Computed properties of ZrTiMo2Ge2 (Pmn21)

ZrTiMo2Ge2 was derived from ZrMoGe (Pnma) by replacing 50% of the Zr by Ti in an ordered pattern.

r2SCAN: meta-GGA DFT (VASP), gave the structure
PBEsol: plane-wave DFT (Quantum ESPRESSO), relaxed for itself
PET-OMat-S: machine-learned potential, relaxed for itself
rVV10: plane-wave DFT (VASP), at the r2SCAN geometry

Computing times, on virtual CPUs of a shared Intel Xeon server
Method | k-points | One run
r2SCAN (VASP) | 5×9×4 | not given
r2SCAN (GPAW) | 5×9×4 | 4.6 min on 8 CPUs
PBEsol (Quantum ESPRESSO) | 5×9×4 | not given
rVV10 (VASP) | 5×9×4 | not given
mBEEF (VASP) | 5×9×4 | not given
PET-OMat-S | n/a | under 1 s on 1 CPU
One run is the wall time to compute the 12-atom cell from scratch, at fixed geometry with those k-points, plus any analysis of its bands, orbitals and charges, which differs between methods.

The density of states is a broadened average over interpolated bands, and can be 20% or more from the value at the Fermi level itself.

The crystal is orthorhombic (Pmn21). Its primitive cell in POSCAR format:
ZrTiMo2Ge2
1.0
6.9273 0 0
0 3.4866 0
0 0 8.2822
Ge Ti Zr Mo
4 2 2 4
Direct
0.7564 0.25 0.358
0.2608 0.75 0.6393
0.7436 0.75 0.858
0.2392 0.25 0.1393
0.553 0.25 0.6668
0.947 0.75 0.1668
0.4523 0.75 0.3337
0.0477 0.25 0.8337
0.6323 0.25 0.062
0.3718 0.75 0.9402
0.8677 0.75 0.562
0.1282 0.25 0.4402

Method | Formation energy (eV/atom) | Volume per atom (Å³) | Bulk modulus (GPa) | Density of states within 0.4 eV of E_F (states/eV per atom)
r2SCAN | −0.572 | 16.67 | n/a | 0.48
PBEsol | −0.578 | 16.31 | n/a | 0.53
PET-OMat-S | −0.522 | 16.83 | 166 | n/a
rVV10 | n/a | n/a | n/a | 0.54

It has no band gap in r2SCAN, and the states at the Fermi level are mainly Mo d and Ti d.

At 0 K, PET-OMat-S finds no imaginary vibration in a supercell of 24 atoms. Its r2SCAN energy of mixing from ZrMoGe and TiMoGe in the Pnma structure is +12 meV/atom.